Relaxed structures: Pb4SSeTe2

One point defect at a time was put into Pb4SSeTe2: Se-on-S antisite; S-on-Te antisite (site 2 of 2). The perfect cell has 32 atoms. Its lattice was held, and the atoms relaxed.

Pb4SSeTe2 (P2/m), relaxed in LAK (VASP):
{"group": "P2/m", "cell": {"a": 7.888, "b": 4.551, "c": 7.898, "beta": 109.5}, "sites": [["Pb", "2m", 0.2485, 0, 0.7306], ["Pb", "2n", 0.2613, 0.5, 0.2714], ["S", "1g", 0.5, 0, 0.5], ["Se", "1f", 0, 0.5, 0.5], ["Te", "1a", 0, 0, 0], ["Te", "1e", 0.5, 0.5, 0]]}

A neutral Se-on-S antisite in Pb4SSeTe2 (P2/m), 32-atom cell, relaxed in r2SCAN (VASP):
{"group": "C2/m", "cell": {"a": 17.811, "b": 8.919, "c": 12.614, "beta": 90.13}, "sites": [["Pb", "4i", 0.0056, 0.5, 0.7585], ["Pb", "4i", 0.006, 0, 0.7551], ["Pb", "4i", 0.2449, 0, 0.7412], ["Pb", "4i", 0.2452, 0.5, 0.7403], ["Pb", "8j", 0.1182, 0.2556, 0.9945], ["Pb", "8j", 0.1335, 0.2507, 0.505], ["S", "2b", 0, 0.5, 0], ["S", "4i", 0.2498, 0.5, 0.5003], ["Se", "2a", 0, 0, 0], ["Se", "8j", 0.1253, 0.2506, 0.7495], ["Te", "2c", 0, 0, 0.5], ["Te", "2d", 0, 0.5, 0.5], ["Te", "4i", 0.2479, 0, 0.9999], ["Te", "8j", 0.1248, 0.2502, 0.25]]}

A neutral Se-on-S antisite in Pb4SSeTe2 (P2/m), 32-atom cell, relaxed in PBEsol (VASP):
{"group": "C2/m", "cell": {"a": 17.567, "b": 8.803, "c": 12.448, "beta": 90.12}, "sites": [["Pb", "4i", 0.0059, 0.5, 0.7586], ["Pb", "4i", 0.0063, 0, 0.7553], ["Pb", "4i", 0.245, 0, 0.7408], ["Pb", "4i", 0.2452, 0.5, 0.7403], ["Pb", "8j", 0.118, 0.2561, 0.9944], ["Pb", "8j", 0.1338, 0.2505, 0.5052], ["S", "2b", 0, 0.5, 0], ["S", "4i", 0.2498, 0.5, 0.5001], ["Se", "2a", 0, 0, 0], ["Se", "8j", 0.1255, 0.2505, 0.7495], ["Te", "2c", 0, 0, 0.5], ["Te", "2d", 0, 0.5, 0.5], ["Te", "4i", 0.2475, 0, 0], ["Te", "8j", 0.1246, 0.2501, 0.2499]]}

A neutral S-on-Te antisite (site 2 of 2) in Pb4SSeTe2 (P2/m), 32-atom cell, relaxed in r2SCAN (VASP):
{"group": "C2/m", "cell": {"a": 17.811, "b": 8.919, "c": 12.614, "beta": 90.13}, "sites": [["Pb", "4i", 0.0071, 0, 0.7426], ["Pb", "4i", 0.0072, 0.5, 0.7558], ["Pb", "4i", 0.2392, 0.5, 0.7427], ["Pb", "4i", 0.242, 0, 0.7444], ["Pb", "8j", 0.1191, 0.2472, 0.9896], ["Pb", "8j", 0.1256, 0.2381, 0.507], ["S", "2c", 0, 0, 0.5], ["S", "8j", 0.1245, 0.2483, 0.748], ["Se", "2a", 0, 0, 0], ["Se", "2b", 0, 0.5, 0], ["Se", "4i", 0.2446, 0.5, 0.5008], ["Te", "2d", 0, 0.5, 0.5], ["Te", "4i", 0.2496, 0.5, 0.0005], ["Te", "8j", 0.1251, 0.2489, 0.2498]]}

A neutral S-on-Te antisite (site 2 of 2) in Pb4SSeTe2 (P2/m), 32-atom cell, relaxed in PBEsol (VASP):
{"group": "C2/m", "cell": {"a": 17.567, "b": 8.803, "c": 12.448, "beta": 90.12}, "sites": [["Pb", "4i", 0.0074, 0, 0.7432], ["Pb", "4i", 0.0078, 0.5, 0.7557], ["Pb", "4i", 0.2392, 0.5, 0.743], ["Pb", "4i", 0.2416, 0, 0.7441], ["Pb", "8j", 0.1191, 0.2476, 0.9892], ["Pb", "8j", 0.1256, 0.2372, 0.5072], ["S", "2c", 0, 0, 0.5], ["S", "8j", 0.1242, 0.2486, 0.7481], ["Se", "2a", 0, 0, 0], ["Se", "2b", 0, 0.5, 0], ["Se", "4i", 0.2439, 0.5, 0.5004], ["Te", "2d", 0, 0.5, 0.5], ["Te", "4i", 0.2496, 0.5, 0.0003], ["Te", "8j", 0.1254, 0.2492, 0.2494]]}

A neutral S-on-Te antisite (site 2 of 2) in Pb4SSeTe2 (P2/m), 32-atom cell, relaxed in LAK (VASP) (doubtful: the cells may differ in a second way, such as a distortion that only some of them made, so their differences needn't come from the stated change):
{"group": "C2/m", "cell": {"a": 18.222, "b": 9.102, "c": 12.892, "beta": 90.08}, "sites": [["Pb", "4i", 0.0007, 0, 0.7429], ["Pb", "4i", 0.0019, 0.5, 0.7613], ["Pb", "4i", 0.2335, 0, 0.7618], ["Pb", "4i", 0.2366, 0.5, 0.7542], ["Pb", "8j", 0.1188, 0.2546, 0.5028], ["Pb", "8j", 0.126, 0.2598, 0.9871], ["S", "2b", 0, 0.5, 0], ["S", "8j", 0.1321, 0.253, 0.7625], ["Se", "2c", 0, 0, 0.5], ["Se", "2d", 0, 0.5, 0.5], ["Se", "4i", 0.2444, 0, 0.9973], ["Te", "2a", 0, 0, 0], ["Te", "4i", 0.2497, 0.5, 0.5022], ["Te", "8j", 0.1201, 0.2514, 0.2549]]}
